Relaxed structures: Hg4SnGeSe8

A uniaxial stress strained Hg4SnGeSe8 along [010]. Positive strain is tensile. Indices refer to the conventional cell of the ordered crystal (C2). On the tetragonal axes of the simpler crystal in which Ge and Sn aren't told apart, [010] is of the type <001>. The atoms and the rest of the lattice relaxed, so that the only stress is the imposed one.

Hg4SnGeSe8 (C2), +1.2% uniaxial strain along [010], relaxed in PBE:
{"group": "C2", "cell": {"a": 8.275, "b": 11.989, "c": 8.278, "beta": 90.06}, "sites": [["Ge", "2a", 0, 0.4991, 0], ["Hg", "2a", 0, 0.9988, 0], ["Hg", "2b", 0, 0.502, 0.5], ["Hg", "4c", 0.2486, 0.7503, 0.2447], ["Se", "4c", 0.026, 0.373, 0.2272], ["Se", "4c", 0.0348, 0.8642, 0.7396], ["Se", "4c", 0.2269, 0.625, 0.9705], ["Se", "4c", 0.2388, 0.1375, 0.4699], ["Sn", "2b", 0, 0.0003, 0.5]]}

Hg4SnGeSe8 (C2), +2.4% uniaxial strain along [010], relaxed in PBE:
{"group": "C2", "cell": {"a": 8.25, "b": 12.132, "c": 8.253, "beta": 90.05}, "sites": [["Ge", "2a", 0, 0.4991, 0], ["Hg", "2a", 0, 0.9987, 0], ["Hg", "2b", 0, 0.5021, 0.5], ["Hg", "4c", 0.2485, 0.7502, 0.2448], ["Se", "4c", 0.0252, 0.374, 0.2274], ["Se", "4c", 0.0344, 0.8649, 0.7396], ["Se", "4c", 0.2271, 0.6242, 0.9712], ["Se", "4c", 0.2388, 0.1366, 0.4704], ["Sn", "2b", 0, 0.0002, 0.5]]}

Hg4SnGeSe8 (C2), +3.6% uniaxial strain along [010], relaxed in PBE:
{"group": "C2", "cell": {"a": 8.227, "b": 12.274, "c": 8.23, "beta": 90.05}, "sites": [["Ge", "2a", 0, 0.4992, 0], ["Hg", "2a", 0, 0.9986, 0], ["Hg", "2b", 0, 0.5021, 0.5], ["Hg", "4c", 0.2484, 0.7502, 0.2449], ["Se", "4c", 0.0245, 0.375, 0.2275], ["Se", "4c", 0.0339, 0.8657, 0.7396], ["Se", "4c", 0.2273, 0.6234, 0.9719], ["Se", "4c", 0.2388, 0.1357, 0.471], ["Sn", "2b", 0, 0.0002, 0.5]]}

Hg4SnGeSe8 (C2), +3.6% uniaxial strain along [010], other dimensions held, relaxed in PBE:
{"group": "C2", "cell": {"a": 8.301, "b": 12.274, "c": 8.304, "beta": 90.05}, "sites": [["Ge", "2a", 0, 0.4992, 0], ["Hg", "2a", 0, 0.9985, 0], ["Hg", "2b", 0, 0.5023, 0.5], ["Hg", "4c", 0.2485, 0.7502, 0.2443], ["Se", "4c", 0.0223, 0.3756, 0.2272], ["Se", "4c", 0.0314, 0.8665, 0.7394], ["Se", "4c", 0.2269, 0.6226, 0.9739], ["Se", "4c", 0.2386, 0.1349, 0.4736], ["Sn", "2b", 0, 0.0002, 0.5]]}
